Computed properties of MnGe4Te5 (I4)

MnGe4Te5 was derived from MnGe4Se5 (I4) by replacing Se by Te.

The geometry is from PBEsol (our DFT code, 420 eV cutoff) under symmetry constraints. Single-point runs followed with the hybrid HSE06 (VASP). Values from the machine-learned potential PET-OMat-S follow a separate relaxation.

Computing times, on virtual CPUs of a shared AMD EPYC server
Method | k-points | One run
PBEsol (our DFT code) | 5×5×5 | 97 s on 1 CPU
r2SCAN (our DFT code) | 5×5×5 | 79 s on 1 CPU
HSE06 (VASP) | 3×3×3 | not given
HISS (our DFT code) | 3×3×3 | 96 s on 2 CPUs
PET-OMat-S | n/a | under 1 s on 1 CPU
PBEsol+DMFT (w2dynamics) | 6×6×6 | not given
One run is the wall time to compute the 10-atom cell from scratch, at fixed geometry with those k-points, plus any analysis of its bands, orbitals and charges, which differs between methods. Semilocal runs correct the energies, forces and stresses of HISS (our DFT code) for a coarse k-mesh, and a single run's time leaves them out. DMFT's k-points and times are for primitive cells, which can have fewer atoms, and one run covers its bands and all the iterations of its loop.

Spin-orbit coupling is left out of the properties listed below, though the crystal holds Te. The formation energy's elemental references include antiferromagnetic fcc Mn. Bulk MnGe4Te5 was computed with parallel spins. At its relaxed geometry under PBEsol, the lower of two antiparallel starts ends about 50 meV per magnetic atom lower, so the moment, gap and stability given are not the ground state's.

The crystal is tetragonal (I4). Its primitive cell in extended XYZ format, in Å:
10
Lattice="-4.6301 4.6301 2.9361 4.6301 -4.6301 2.9361 4.6301 4.6301 -2.9361" pbc="T T T"
Mn 0 0 5.798
Ge 2.785 0.901 2.946
Ge 5.531 1.845 0.01
Ge 1.845 3.729 0.01
Ge -0.901 2.785 2.946
Te 0 0 2.846
Te 2.709 0.889 -0.094
Te 0.889 6.551 -0.094
Te 1.921 3.742 2.842
Te 3.742 -1.921 2.842

At 0 K, PBEsol finds no imaginary vibration at the zone centre, though N12 in the program VASP finds it unstable in this magnetic order.

Band gap (eV): PBEsol gives 0.00, HSE06 gives 0.27
Formation energy (eV/atom): PBEsol gives −0.060, PET-OMat-S gives −0.083
Spin moment per atom (μB): PBEsol gives 0.50, HSE06 gives 0.50
Volume per atom (Å³): PBEsol gives 25.18, PET-OMat-S gives 27.26

It has no band gap in PBEsol. The hybrid HISS in our DFT code disagrees on the band gap, giving 0.55 eV. Dynamical mean-field theory (PBEsol+DMFT in w2dynamics; U = 6 eV and J = 0.76 eV on Mn d; a static U of 2 eV on Te p) describes the paramagnet at 600 K. Such results depend on U and J, and a gap is typically 0.6 eV off. The paramagnet is an insulator, whose states are 7% Mn d just below the gap and 1% just above. It has a gap of about 0.7 eV and unscreened d moments of up to 4.7 μB.